Relaxed structures: RhTeCl

One point defect at a time was put into a sheet of RhTeCl: Rh vacancy; Cl-on-Te antisite. The perfect cell has 36 atoms. Its lattice was held, and the atoms relaxed.

A sheet of RhTeCl, relaxed in r2SCAN:
36
Lattice="6.6363 -11.0235 0 6.6363 11.0235 0 0 0 15.7314" pbc="T T F"
Te 7.722 -9.186 6.529
Te 7.722 -5.512 6.529
Cl 4.415 -3.675 6.497
Cl 11.051 -3.675 6.497
Te 7.722 -1.837 6.529
Cl 4.415 0 6.497
Cl 11.051 0 6.497
Te 7.722 1.837 6.529
Cl 4.415 3.675 6.497
Cl 11.051 3.675 6.497
Te 7.722 5.512 6.529
Te 7.722 9.186 6.529
Rh 6.535 -7.349 7.856
Rh 9.915 -5.512 7.876
Rh 6.535 -3.674 7.856
Rh 3.278 -1.837 7.876
Rh 9.915 -1.837 7.876
Rh 6.535 0 7.856
Rh 13.172 0 7.856
Rh 3.278 1.837 7.876
Rh 9.915 1.837 7.876
Rh 6.535 3.674 7.856
Rh 9.915 5.512 7.876
Rh 6.535 7.349 7.856
Te 8.728 -7.349 9.202
Cl 5.399 -5.512 9.235
Te 8.728 -3.675 9.202
Cl 5.399 -1.837 9.235
Cl 12.035 -1.837 9.235
Te 2.092 0 9.202
Te 8.728 0 9.202
Cl 5.399 1.837 9.235
Cl 12.035 1.837 9.235
Te 8.728 3.675 9.202
Cl 5.399 5.512 9.235
Te 8.728 7.349 9.202

A sheet of RhTeCl, relaxed in PBEsol:
36
Lattice="6.6072 -10.9499 0 6.6072 10.9499 0 0 0 15.7314" pbc="T T F"
Cl 4.395 -3.65 6.54
Cl 11.002 -3.65 6.54
Cl 4.395 0 6.54
Cl 11.002 0 6.54
Cl 4.395 3.65 6.54
Cl 11.002 3.65 6.54
Te 7.69 -9.125 6.552
Te 7.69 -5.475 6.552
Te 7.69 -1.825 6.552
Te 7.69 1.825 6.552
Te 7.69 5.475 6.552
Te 7.69 9.125 6.552
Rh 6.492 -7.3 7.86
Rh 9.885 -5.475 7.871
Rh 6.492 -3.65 7.86
Rh 3.278 -1.825 7.871
Rh 9.885 -1.825 7.871
Rh 6.492 0 7.86
Rh 13.1 0 7.86
Rh 3.278 1.825 7.871
Rh 9.885 1.825 7.871
Rh 6.492 3.65 7.86
Rh 9.885 5.475 7.871
Rh 6.492 7.3 7.86
Te 8.687 -7.3 9.179
Cl 5.375 -5.475 9.191
Te 8.687 -3.65 9.179
Cl 5.375 -1.825 9.191
Cl 11.983 -1.825 9.191
Te 2.08 0 9.179
Te 8.687 0 9.179
Cl 5.375 1.825 9.191
Cl 11.983 1.825 9.191
Te 8.687 3.65 9.179
Cl 5.375 5.475 9.191
Te 8.687 7.3 9.179

A sheet of RhTeCl, relaxed in HSE06:
36
Lattice="6.6197 -10.9795 0 6.6197 10.9795 0 0 0 15.7314" pbc="T T F"
Te 7.703 -9.15 6.544
Te 7.703 -5.49 6.544
Cl 4.397 -3.66 6.518
Cl 11.017 -3.66 6.518
Te 7.703 -1.83 6.544
Cl 4.397 0 6.518
Cl 11.017 0 6.518
Te 7.703 1.83 6.544
Cl 4.397 3.66 6.518
Cl 11.017 3.66 6.518
Te 7.703 5.49 6.544
Te 7.703 9.15 6.544
Rh 6.506 -7.32 7.868
Rh 9.902 -5.49 7.864
Rh 6.506 -3.66 7.868
Rh 3.283 -1.83 7.864
Rh 9.902 -1.83 7.864
Rh 6.506 0 7.868
Rh 13.126 0 7.868
Rh 3.283 1.83 7.864
Rh 9.902 1.83 7.864
Rh 6.506 3.66 7.868
Rh 9.902 5.49 7.864
Rh 6.506 7.32 7.868
Te 8.706 -7.32 9.187
Cl 5.392 -5.49 9.214
Te 8.706 -3.66 9.187
Cl 5.392 -1.83 9.214
Cl 12.012 -1.83 9.214
Te 2.087 0 9.187
Te 8.706 0 9.187
Cl 5.392 1.83 9.214
Cl 12.012 1.83 9.214
Te 8.706 3.66 9.187
Cl 5.392 5.49 9.214
Te 8.706 7.32 9.187

A neutral Rh vacancy in a sheet of RhTeCl, 36-atom cell, spin-polarized, relaxed in r2SCAN:
35
Lattice="6.6363 -11.0235 0 6.6363 11.0235 0 0 0 15.7314" pbc="T T F"
Cl 4.478 -0.22 6.378
Cl 4.478 3.894 6.378
Cl 4.461 -7.369 6.545
Te 7.687 -5.537 6.522
Cl 4.38 -3.697 6.5
Cl 11.016 -3.652 6.5
Te 7.703 -1.846 6.502
Cl 11.097 0.02 6.545
Te 7.709 1.837 6.515
Te 7.703 5.52 6.502
Te 7.687 9.211 6.522
Te 1.383 1.837 6.973
Rh 9.92 -5.531 7.815
Rh 6.513 -3.692 7.831
Rh 3.284 -1.818 7.815
Rh 6.499 -0.004 7.806
Rh 6.499 3.679 7.806
Rh 6.513 7.367 7.831
Rh 6.531 -7.343 7.939
Rh 9.882 -1.815 7.875
Rh 13.167 -0.006 7.939
Rh 9.887 1.837 7.898
Rh 9.882 5.49 7.875
Te 8.785 -7.313 9.175
Cl 5.365 -5.517 9.24
Te 8.703 -3.675 9.179
Cl 5.386 -1.865 9.208
Cl 12.001 -1.832 9.24
Te 2.149 -0.036 9.175
Te 8.665 0.011 9.2
Cl 5.457 1.837 9.154
Te 8.665 3.664 9.2
Cl 5.386 5.54 9.208
Te 8.703 7.349 9.179
Cl 12.014 1.837 9.314

A neutral Rh vacancy in a sheet of RhTeCl, 36-atom cell, spin-polarized, relaxed in PBEsol:
35
Lattice="6.6072 -10.9499 0 6.6072 10.9499 0 0 0 15.7314" pbc="T T F"
Cl 4.468 -0.233 6.395
Cl 4.468 3.883 6.395
Te 7.668 -1.837 6.527
Te 7.68 1.825 6.536
Te 7.668 5.487 6.527
Cl 4.44 -7.318 6.592
Te 7.654 -5.506 6.551
Cl 4.357 -3.67 6.55
Cl 10.964 -3.629 6.55
Cl 11.047 0.018 6.592
Te 7.654 9.156 6.551
Te 1.386 1.825 6.981
Rh 9.892 -5.5 7.811
Rh 6.469 -3.672 7.839
Rh 3.285 -1.8 7.811
Rh 6.454 -0.005 7.805
Rh 6.454 3.655 7.805
Rh 6.469 7.322 7.839
Rh 6.493 -7.304 7.944
Rh 9.85 -1.802 7.873
Rh 13.1 0.004 7.944
Rh 9.859 1.825 7.896
Rh 9.85 5.452 7.873
Cl 5.422 1.825 9.111
Te 8.753 -7.276 9.16
Cl 5.34 -5.483 9.197
Te 8.664 -3.656 9.158
Cl 5.367 -1.848 9.166
Cl 11.948 -1.817 9.197
Te 2.146 -0.024 9.16
Te 8.62 0.012 9.177
Te 8.62 3.638 9.177
Cl 5.367 5.498 9.166
Te 8.664 7.306 9.158
Cl 11.959 1.825 9.272

A neutral Rh vacancy in a sheet of RhTeCl, 36-atom cell, spin-polarized, relaxed in HSE06:
35
Lattice="6.6197 -10.9795 0 6.6197 10.9795 0 0 0 15.7314" pbc="T T F"
Cl 4.467 -0.212 6.394
Cl 4.467 3.872 6.394
Te 7.662 -5.515 6.535
Cl 4.359 -3.674 6.516
Cl 10.979 -3.646 6.516
Te 7.682 -1.84 6.514
Te 7.693 1.83 6.53
Te 7.682 5.5 6.514
Te 7.662 9.174 6.535
Cl 4.443 -7.339 6.566
Cl 11.063 0.019 6.566
Te 1.397 1.83 6.997
Rh 9.903 -5.507 7.801
Rh 6.48 -3.673 7.842
Rh 3.283 -1.813 7.801
Rh 6.475 -0.004 7.819
Rh 6.475 3.664 7.819
Rh 6.48 7.333 7.842
Rh 9.869 -1.813 7.86
Rh 9.876 1.83 7.888
Rh 9.869 5.473 7.86
Rh 6.497 -7.311 7.958
Rh 13.117 -0.009 7.958
Te 8.759 -7.292 9.154
Cl 5.36 -5.496 9.216
Te 8.678 -3.664 9.162
Cl 5.372 -1.853 9.184
Cl 11.98 -1.824 9.216
Te 2.139 -0.028 9.154
Te 8.649 0.008 9.186
Cl 5.479 1.83 9.155
Te 8.649 3.652 9.186
Cl 5.372 5.513 9.184
Te 8.678 7.324 9.162
Cl 11.992 1.83 9.304

A neutral Cl-on-Te antisite in a sheet of RhTeCl, 36-atom cell, spin-polarized, relaxed in r2SCAN:
36
Lattice="6.6363 -11.0235 0 6.6363 11.0235 0 0 0 15.7314" pbc="T T F"
Te 7.713 -9.137 6.472
Te 7.707 -5.484 6.526
Cl 11.031 -3.657 6.492
Cl 4.393 -3.647 6.533
Cl 4.388 0 6.525
Cl 4.393 3.647 6.533
Cl 11.031 3.657 6.492
Te 7.707 5.484 6.526
Te 7.713 9.137 6.472
Te 7.731 -1.82 6.562
Cl 11.251 0 6.587
Te 7.731 1.82 6.562
Rh 6.521 -7.339 7.837
Rh 3.248 -1.881 7.844
Rh 13.27 0 7.837
Rh 3.248 1.881 7.844
Rh 6.521 7.339 7.837
Rh 9.896 -5.495 7.882
Rh 6.523 -3.657 7.872
Rh 9.936 -1.828 7.903
Rh 6.527 0 7.888
Rh 9.936 1.828 7.903
Rh 6.523 3.657 7.872
Rh 9.896 5.495 7.882
Cl 2.113 0 9.013
Te 8.698 -7.336 9.199
Cl 5.386 -5.51 9.227
Te 8.72 -3.662 9.207
Cl 5.363 -1.837 9.246
Cl 12.087 -1.844 9.238
Te 8.734 0 9.232
Cl 5.363 1.837 9.246
Cl 12.087 1.844 9.238
Te 8.72 3.662 9.207
Cl 5.386 5.51 9.227
Te 8.698 7.336 9.199

A neutral Cl-on-Te antisite in a sheet of RhTeCl, 36-atom cell, spin-polarized, relaxed in PBEsol:
36
Lattice="6.6072 -10.9499 0 6.6072 10.9499 0 0 0 15.7314" pbc="T T F"
Te 7.672 -9.072 6.457
Te 7.671 -5.44 6.545
Cl 10.971 -3.661 6.547
Cl 4.387 0 6.523
Cl 10.971 3.661 6.547
Te 7.671 5.44 6.545
Te 7.672 9.072 6.457
Cl 4.314 -3.537 6.647
Te 7.715 -1.807 6.574
Cl 11.184 0 6.65
Te 7.715 1.807 6.574
Cl 4.314 3.537 6.647
Rh 6.487 -7.295 7.836
Rh 3.223 -1.791 7.84
Rh 0.019 0 7.832
Rh 3.223 1.791 7.84
Rh 6.487 7.295 7.836
Rh 9.857 -5.465 7.884
Rh 6.489 -3.617 7.878
Rh 9.908 -1.82 7.905
Rh 6.497 0 7.876
Rh 9.908 1.82 7.905
Rh 6.489 3.617 7.878
Rh 9.857 5.465 7.884
Cl 2.136 0 8.97
Te 8.662 -7.314 9.167
Cl 5.373 -5.471 9.178
Te 8.68 -3.637 9.198
Cl 5.339 -1.792 9.207
Cl 12.061 -1.826 9.19
Te 8.696 0 9.208
Cl 5.339 1.792 9.207
Cl 12.061 1.826 9.19
Te 8.68 3.637 9.198
Cl 5.373 5.471 9.178
Te 8.662 7.314 9.167
